Relaxed structures: Bi2Sb2SeTe5

Films of Bi2Sb2SeTe5 with (010) faces were cut to different thicknesses. Each has the bulk's composition, and bare surfaces. Indices refer to the conventional cell of the ordered crystal (Cm). The in-plane lattice was held at the bulk's, and all atoms relaxed.

Bi2Sb2SeTe5 (Cm), relaxed in PBEsol (VASP):
{"group": "Cm", "cell": {"a": 20.191, "b": 4.278, "c": 7.427, "beta": 96.66}, "sites": [["Bi", "2a", 0.0985, 0.5, 0.1997], ["Bi", "2a", 0.3967, 0, 0.8069], ["Sb", "2a", 0.0995, 0, 0.6969], ["Sb", "2a", 0.4002, 0.5, 0.2963], ["Se", "2a", 0.3255, 0, 0.1217], ["Te", "2a", 0.1852, 0.5, 0.887], ["Te", "2a", 0.186, 0, 0.3983], ["Te", "2a", 0.3125, 0.5, 0.5955], ["Te", "2a", 0.4968, 0, 0.5009], ["Te", "2a", 0.4991, 0.5, 0.9968]]}

The (010) surface of Bi2Sb2SeTe5 (Cm), 4.3 Å film, relaxed in PBEsol (VASP):
20
Lattice="7.4267 0.0042 0 -2.3511 20.0573 0 0 0 15.1416" pbc="T T F"
Te 3.956 6.444 5.54
Sb 1.683 8.193 5.649
Te -1.165 10.103 5.648
Sb 3.367 11.989 5.92
Te 1.056 13.683 6.066
Se 0.394 6.499 7.084
Bi 0.829 1.894 7.387
Te 5.828 3.585 7.387
Bi 5.49 7.923 7.402
Te 1.403 19.965 7.432
Te 2.578 9.936 7.71
Bi 4.314 17.952 7.74
Bi -0.347 11.923 7.754
Te 4.652 13.613 7.755
Se -0.782 16.528 8.058
Te 2.232 3.654 9.076
Sb 4.543 1.961 9.222
Te 0.01 0.075 9.494
Sb 0.507 18.222 9.492
Te 2.78 16.472 9.601

The (010) surface of Bi2Sb2SeTe5 (Cm), 6.4 Å film, relaxed in PBEsol (VASP):
30
Lattice="7.4267 0.0042 0 -2.3511 20.0573 0 0 0 17.2833" pbc="T T F"
Te 1.853 14.188 5.774
Bi 3.2 16.945 6.175
Sb 4.138 12.554 6.28
Te -0.275 10.993 6.434
Te 0.786 19.193 6.464
Te 5.466 2.808 6.648
Sb 2.214 8.967 6.634
Se -1.648 15.924 6.587
Bi 0.364 1.227 6.651
Te 4.293 7.005 7.226
Sb 4.179 0.981 8.642
Te 1.9 2.845 8.642
Se 0.995 7.699 8.642
Bi 6.036 9.266 8.642
Te 3.213 10.923 8.642
Bi 0.517 12.826 8.642
Te 5.095 14.105 8.642
Te 2.186 15.871 8.642
Sb -0.424 17.629 8.642
Te 4.414 19.253 8.642
Te 4.293 7.005 10.057
Bi 0.364 1.227 10.633
Te 5.466 2.808 10.635
Sb 2.214 8.967 10.649
Se -1.648 15.924 10.696
Te -0.275 10.993 10.85
Te 0.786 19.193 10.819
Sb 4.138 12.554 11.003
Bi 3.2 16.945 11.109
Te 1.853 14.188 11.509

The (010) surface of Bi2Sb2SeTe5 (Cm), 8.6 Å film, relaxed in PBEsol (VASP):
40
Lattice="7.4267 0.0042 0 -2.3511 20.0573 0 0 0 19.4249" pbc="T T F"
Te -1.165 9.96 5.643
Te 1.262 13.691 5.701
Sb 3.526 11.922 5.84
Te 3.754 6.181 5.942
Sb 1.564 8.085 5.909
Bi 0.915 1.982 7.332
Te 5.902 3.659 7.277
Bi 4.206 18.099 7.324
Te 1.372 20.038 7.376
Se 0.314 6.557 7.549
Se -0.914 16.594 7.478
Bi 5.295 7.951 7.604
Bi -0.124 12.022 7.561
Te 4.787 13.672 7.604
Te 2.601 10.016 7.808
Te 2.742 16.429 9.137
Sb 4.708 2.016 9.217
Te 2.271 3.634 9.248
Sb 0.316 18.084 9.217
Te 7.423 0.023 9.309
Te 6.248 10.052 10.116
Sb 1.491 8.056 10.208
Sb 3.533 12.044 10.208
Te 1.095 13.663 10.177
Te 3.917 6.4 10.288
Te 1.425 20.044 11.617
Te 5.963 3.644 11.821
Bi 4.119 17.979 11.821
Bi 1.052 1.994 11.864
Se 0.261 6.566 11.947
Se -0.861 16.585 11.876
Te 2.547 10.009 12.049
Bi 5.381 8.071 12.101
Bi -0.261 12.01 12.093
Te 4.727 13.688 12.148
Te 2.578 16.21 13.483
Sb 0.389 18.113 13.516
Sb 4.702 1.894 13.585
Te 2.437 3.663 13.724
Te -2.341 19.988 13.782
